Relaxed structures: Fe3Al2Si3

In Fe3Al2Si3, a fraction x of the Al atoms was replaced by In. Every composition used one cell of 16 atoms with 4 of these sites, and the atoms and the lattice relaxed.

Fe3Al2Si3 (P-1), relaxed in HSE06 (VASP):
{"group": "P-1", "cell": {"a": 4.528, "b": 6.247, "c": 7.357, "alpha": 102.1, "beta": 106.84, "gamma": 100.4}, "sites": [["Al", "2i", 0.0497, 0.6445, 0.272], ["Al", "2i", 0.4142, 0.6747, 0.0528], ["Fe", "2i", 0.0369, 0.2907, 0.413], ["Fe", "2i", 0.1339, 0.3188, 0.0567], ["Fe", "2i", 0.3647, 0.027, 0.2325], ["Si", "2i", 0.1798, 0.9767, 0.888], ["Si", "2i", 0.2786, 0.0483, 0.5349], ["Si", "2i", 0.4609, 0.5893, 0.6519]]}

Fe6Al3InSi6 (P1), relaxed in PBEsol (VASP):
16
Lattice="4.5792 0.0179 -0.0521 -1.1905 6.2302 -0.0198 -2.1096 -1.9706 6.9509" pbc="T T T"
Al 0.989 4.138 0.234
Fe 0.161 1.848 0.348
Si 3.49 -0.036 0.736
Fe 1.176 -0.271 1.597
In -1.119 3.479 1.898
Si 1.239 1.834 2.412
Fe -1.053 0.961 2.904
Si 1.199 5.051 3.213
Si 0.105 -0.722 3.742
Fe 2.273 3.244 4.063
Si 0.004 2.387 4.505
Al 2.383 0.796 5.002
Fe 0.133 4.559 5.281
Si -2.211 4.346 6.138
Fe 1.159 2.434 6.45
Al 0.305 0.173 6.509

Fe6Al3InSi6 (P1), relaxed in r2SCAN (VASP):
16
Lattice="4.579 0.0163 -0.0547 -1.1926 6.238 -0.0207 -2.1126 -1.9738 6.9649" pbc="T T T"
Al 0.989 4.15 0.215
Fe 0.16 1.854 0.349
Si 3.491 -0.038 0.724
Fe 1.179 -0.272 1.605
In -1.127 3.474 1.894
Si 1.227 1.832 2.424
Fe -1.052 0.951 2.911
Si 1.191 5.075 3.237
Si 0.1 -0.746 3.738
Fe 2.27 3.257 4.075
Si 0.011 2.384 4.511
Al 2.388 0.802 5.017
Fe 0.126 4.564 5.289
Si -2.219 4.354 6.166
Al 0.298 0.173 6.507
Fe 1.159 2.431 6.456

Fe3AlInSi3 (P-1), relaxed in PBEsol (VASP):
{"group": "P-1", "cell": {"a": 4.597, "b": 6.425, "c": 7.645, "alpha": 102.11, "beta": 107.01, "gamma": 100.62}, "sites": [["Al", "2i", 0.4118, 0.6771, 0.0459], ["Fe", "2i", 0.0445, 0.286, 0.4099], ["Fe", "2i", 0.1433, 0.3098, 0.0601], ["Fe", "2i", 0.3717, 0.0279, 0.2328], ["In", "2i", 0.0494, 0.6446, 0.2739], ["Si", "2i", 0.1799, 0.9749, 0.8892], ["Si", "2i", 0.2809, 0.0506, 0.5364], ["Si", "2i", 0.4605, 0.5972, 0.6489]]}

Fe3AlInSi3 (P-1), relaxed in r2SCAN (VASP):
{"group": "P-1", "cell": {"a": 4.6, "b": 6.441, "c": 7.669, "alpha": 102.13, "beta": 107.03, "gamma": 100.63}, "sites": [["Al", "2i", 0.4122, 0.6779, 0.0449], ["Fe", "2i", 0.0442, 0.2836, 0.4094], ["Fe", "2i", 0.1434, 0.3104, 0.0604], ["Fe", "2i", 0.373, 0.028, 0.2333], ["In", "2i", 0.0477, 0.6431, 0.2732], ["Si", "2i", 0.1802, 0.9759, 0.8914], ["Si", "2i", 0.2789, 0.0468, 0.5343], ["Si", "2i", 0.4631, 0.5973, 0.6482]]}

Fe6AlIn3Si6 (P1), relaxed in PBEsol (VASP):
16
Lattice="4.6802 0.0191 -0.0789 -1.2158 6.4368 -0.0281 -2.195 -2.0523 7.0693" pbc="T T T"
Al 0.977 4.334 0.306
Fe 0.134 1.843 0.444
Si 3.597 -0.07 0.737
Fe 1.201 -0.283 1.632
In -1.135 3.575 1.93
Si 1.259 1.869 2.447
Fe -1.018 0.982 2.901
Si 1.204 5.194 3.225
Si 0.092 -0.805 3.724
Fe 2.306 3.401 4.063
Si 0.011 2.535 4.519
In 2.441 0.863 5.038
Fe 0.103 4.648 5.294
Si -2.358 4.417 6.243
In 0.235 0.152 6.626
Fe 1.107 2.573 6.569

Fe6AlIn3Si6 (P1), relaxed in r2SCAN (VASP):
16
Lattice="4.6913 0.0175 -0.0828 -1.2209 6.4636 -0.0314 -2.2049 -2.0644 7.0929" pbc="T T T"
Al 0.98 4.365 0.302
Fe 0.131 1.851 0.446
Si 3.613 -0.074 0.722
Fe 1.205 -0.288 1.643
In -1.144 3.575 1.931
Si 1.241 1.871 2.456
Fe -1.018 0.965 2.907
Si 1.202 5.236 3.25
Si 0.09 -0.836 3.72
Fe 2.303 3.428 4.074
Si 0.026 2.546 4.526
In 2.451 0.882 5.054
Fe 0.097 4.66 5.3
Si -2.384 4.431 6.279
In 0.225 0.146 6.634
Fe 1.106 2.576 6.586

Fe3In2Si3 (P-1), relaxed in PBEsol (VASP):
{"group": "P-1", "cell": {"a": 4.781, "b": 6.664, "c": 7.689, "alpha": 70.93, "beta": 72.16, "gamma": 79.39}, "sites": [["Fe", "2i", 0.0769, 0.6971, 0.062], ["Fe", "2i", 0.1314, 0.9582, 0.2431], ["Fe", "2i", 0.3614, 0.2833, 0.5867], ["In", "2i", 0.2337, 0.6322, 0.7227], ["In", "2i", 0.3604, 0.3122, 0.0641], ["Si", "2i", 0.1818, 0.5981, 0.355], ["Si", "2i", 0.252, 0.0349, 0.4757], ["Si", "2i", 0.2663, 0.0285, 0.8873]]}

Fe3In2Si3 (P-1), relaxed in r2SCAN (VASP):
{"group": "P-1", "cell": {"a": 4.806, "b": 6.699, "c": 7.71, "alpha": 70.82, "beta": 72.22, "gamma": 79.32}, "sites": [["Fe", "2i", 0.0766, 0.6968, 0.0616], ["Fe", "2i", 0.13, 0.9571, 0.2446], ["Fe", "2i", 0.3599, 0.2798, 0.5872], ["In", "2i", 0.238, 0.6268, 0.7232], ["In", "2i", 0.3601, 0.31, 0.0685], ["Si", "2i", 0.1756, 0.5984, 0.3553], ["Si", "2i", 0.2514, 0.0288, 0.4791], ["Si", "2i", 0.2609, 0.028, 0.89]]}
